Relaxed structures: Ca4AuZn

One point defect at a time was put into Ca4AuZn: Au vacancy; Ar interstitial. The perfect cell has 24 atoms. Its lattice was held, and the atoms relaxed.

Ca4AuZn (P4/mmm), relaxed in r2SCAN+D3(BJ) (our DFT code):
{"group": "P4/mmm", "cell": {"a": 3.647, "c": 13.126}, "sites": [["Au", "1a", 0, 0, 0], ["Ca", "2g", 0, 0, 0.3648], ["Ca", "2h", 0.5, 0.5, 0.1311], ["Zn", "1d", 0.5, 0.5, 0.5]]}

Ca4AuZn (P4/mmm), relaxed in vdW-DF-C09 (SIESTA):
{"group": "P4/mmm", "cell": {"a": 3.611, "c": 12.856}, "sites": [["Au", "1a", 0, 0, 0], ["Ca", "2g", 0, 0, 0.3628], ["Ca", "2h", 0.5, 0.5, 0.1347], ["Zn", "1d", 0.5, 0.5, 0.5]]}

A neutral Au vacancy in Ca4AuZn (P4/mmm), 24-atom cell, relaxed in r2SCAN (our DFT code):
{"group": "I4/mmm", "cell": {"a": 7.355, "c": 26.541}, "sites": [["Au", "2b", 0, 0, 0.5], ["Au", "4c", 0, 0.5, 0], ["Ca", "4e", 0, 0, 0.1829], ["Ca", "4e", 0, 0, 0.3168], ["Ca", "8g", 0, 0.5, 0.1827], ["Ca", "16m", 0.2454, 0.2454, 0.4345], ["Zn", "8f", 0.25, 0.25, 0.25]]}

A neutral Au vacancy in Ca4AuZn (P4/mmm), 24-atom cell, relaxed in PBEsol (our DFT code):
{"group": "I4/mmm", "cell": {"a": 7.267, "c": 26.119}, "sites": [["Au", "2b", 0, 0, 0.5], ["Au", "4c", 0, 0.5, 0], ["Ca", "4e", 0, 0, 0.1825], ["Ca", "4e", 0, 0, 0.3175], ["Ca", "8g", 0, 0.5, 0.1822], ["Ca", "16m", 0.2459, 0.2459, 0.434], ["Zn", "8f", 0.25, 0.25, 0.25]]}

A neutral Au vacancy in Ca4AuZn (P4/mmm), 24-atom cell, relaxed in r2SCAN+D3(BJ) (our DFT code):
{"group": "I4/mmm", "cell": {"a": 7.295, "c": 26.252}, "sites": [["Au", "2b", 0, 0, 0.5], ["Au", "4c", 0, 0.5, 0], ["Ca", "4e", 0, 0, 0.1826], ["Ca", "4e", 0, 0, 0.3172], ["Ca", "8g", 0, 0.5, 0.1823], ["Ca", "16m", 0.2462, 0.2462, 0.434], ["Zn", "8f", 0.25, 0.25, 0.25]]}

A neutral Au vacancy in Ca4AuZn (P4/mmm), 24-atom cell, relaxed in vdW-DF-C09 (SIESTA):
{"group": "I4/mmm", "cell": {"a": 7.222, "c": 25.712}, "sites": [["Au", "2b", 0, 0, 0.5], ["Au", "4c", 0, 0.5, 0], ["Ca", "4e", 0, 0, 0.1815], ["Ca", "4e", 0, 0, 0.3185], ["Ca", "8g", 0, 0.5, 0.1814], ["Ca", "16m", 0.248, 0.248, 0.4325], ["Zn", "8f", 0.25, 0.25, 0.25]]}

A neutral Ar interstitial in Ca4AuZn (P4/mmm), 24-atom cell, relaxed in r2SCAN (our DFT code):
25
Lattice="0 7.3553 0 -7.3553 0 0 3.6777 3.6777 13.2707" pbc="T T T"
Au -3.73 0.049 0.11
Au -7.309 0.05 0.111
Au -7.309 3.627 0.111
Au -3.73 3.629 0.11
Ca -5.52 1.839 1.826
Ca -1.843 1.839 1.751
Ca -5.521 5.517 1.751
Ca -1.844 5.517 1.98
Ca -3.683 3.677 4.773
Ca -0.005 3.677 4.772
Ca -3.683 7.356 4.773
Ca -0.005 7.356 4.772
Zn -5.521 1.839 6.269
Zn -1.844 5.517 6.403
Zn -1.845 1.839 6.557
Zn -5.521 5.517 6.556
Ca -3.566 3.795 8.233
Ca -0.122 3.795 8.232
Ca -3.566 7.238 8.233
Ca -0.122 7.238 8.232
Ar 1.831 9.194 9.404
Ca -1.842 5.517 11.544
Ca 1.835 5.517 11.588
Ca -1.842 9.194 11.589
Ca 1.837 9.194 12.11

A neutral Ar interstitial in Ca4AuZn (P4/mmm), 24-atom cell, relaxed in PBEsol (our DFT code):
25
Lattice="0 7.2674 0 -7.2674 0 0 3.6337 3.6337 13.0596" pbc="T T T"
Au -7.213 0.059 0.118
Au -3.696 0.058 0.117
Au -7.213 3.574 0.118
Au -3.696 3.576 0.117
Ca -1.821 1.817 1.74
Ca -5.455 5.451 1.74
Ca -5.454 1.817 1.821
Ca -1.821 5.451 1.965
Ca -3.639 3.633 4.678
Ca -0.004 3.633 4.677
Ca -3.639 7.268 4.678
Ca -0.004 7.268 4.677
Zn -5.455 1.817 6.178
Zn -1.822 5.451 6.294
Zn -1.821 1.817 6.438
Zn -5.455 5.451 6.438
Ca -3.521 3.751 8.111
Ca -0.122 3.751 8.11
Ca -0.122 7.15 8.11
Ca -3.521 7.15 8.111
Ar 1.809 9.084 9.256
Ca -1.821 5.451 11.343
Ca 1.813 5.451 11.389
Ca -1.821 9.084 11.389
Ca 1.814 9.084 11.926

A neutral Ar interstitial in Ca4AuZn (P4/mmm), 24-atom cell, relaxed in r2SCAN+D3(BJ) (our DFT code):
25
Lattice="0 7.2945 0 -7.2945 0 0 3.6473 3.6473 13.1262" pbc="T T T"
Au -7.248 0.051 0.107
Au -3.702 0.05 0.107
Au -7.248 3.596 0.107
Au -3.702 3.597 0.107
Ca -1.828 1.824 1.745
Ca -5.475 5.471 1.745
Ca -5.475 1.824 1.824
Ca -1.828 5.471 1.958
Ca -3.651 3.648 4.717
Ca -0.006 3.648 4.717
Ca -3.651 7.293 4.717
Ca -0.006 7.294 4.717
Zn -5.474 1.824 6.194
Zn -1.829 5.471 6.338
Zn -1.829 1.824 6.491
Zn -5.475 5.471 6.491
Ca -3.536 3.763 8.163
Ca -0.121 3.764 8.162
Ca -3.536 7.178 8.163
Ca -0.121 7.178 8.162
Ar 1.817 9.118 9.277
Ca -1.828 5.471 11.399
Ca 1.819 5.471 11.441
Ca -1.827 9.118 11.441
Ca 1.821 9.118 11.958
